Relaxed structures: PbSnSe2Te

Sheets with different numbers of (0001) layers were taken from layered PbSnSe2Te, stacked as in the bulk. Indices refer to the conventional cell of the ordered crystal (R3m). Each sheet stands free in vacuum, and its atoms and in-plane lattice relaxed.

PbSnSe2Te (R3m), relaxed in rVV10:
{"group": "R3m", "cell": {"a": 4.236, "c": 29.114}, "sites": [["Pb", "3a", 0, 0, 0.3969], ["Se", "3a", 0, 0, 0.7845], ["Se", "3a", 0, 0, 0.988], ["Sn", "3a", 0, 0, 0.5971], ["Te", "3a", 0, 0, 0.2044]]}

A sheet of PbSnSe2Te (R3m), 1 layer, relaxed in rVV10:
5
Lattice="4.1672 0 0 -2.0836 3.6089 0 0 0 20.1864" pbc="T T F"
Se 0 2.406 6.44
Pb 2.084 1.203 7.986
Se 0 0 10.356
Sn 0 2.406 11.982
Te 2.084 1.203 13.741

A sheet of PbSnSe2Te (R3m), 2 layers, relaxed in rVV10:
10
Lattice="4.1947 0 0 -2.0974 3.6328 0 0 0 29.8918" pbc="T T F"
Se 0 2.422 6.388
Pb 2.097 1.211 7.924
Se 0 0 10.252
Sn 0 2.422 11.891
Te 2.097 1.211 13.647
Se 0 0 16.238
Pb 0 2.422 17.823
Se 2.097 1.211 20.11
Sn 0 0 21.762
Te 0 2.422 23.506

A sheet of PbSnSe2Te (R3m), 3 layers, relaxed in rVV10:
15
Lattice="4.2057 0 0 -2.1029 3.6423 0 0 0 39.5972" pbc="T T F"
Se 0 2.428 6.356
Pb 2.103 1.214 7.886
Se 0 0 10.205
Sn 0 2.428 11.842
Te 2.103 1.214 13.594
Se 0 0 16.17
Pb 0 2.428 17.756
Se 2.103 1.214 20.008
Sn 0 0 21.68
Te 0 2.428 23.426
Se 2.103 1.214 26.001
Pb 0 0 27.584
Se 0 2.428 29.846
Sn 2.103 1.214 31.503
Te 0 0 33.242
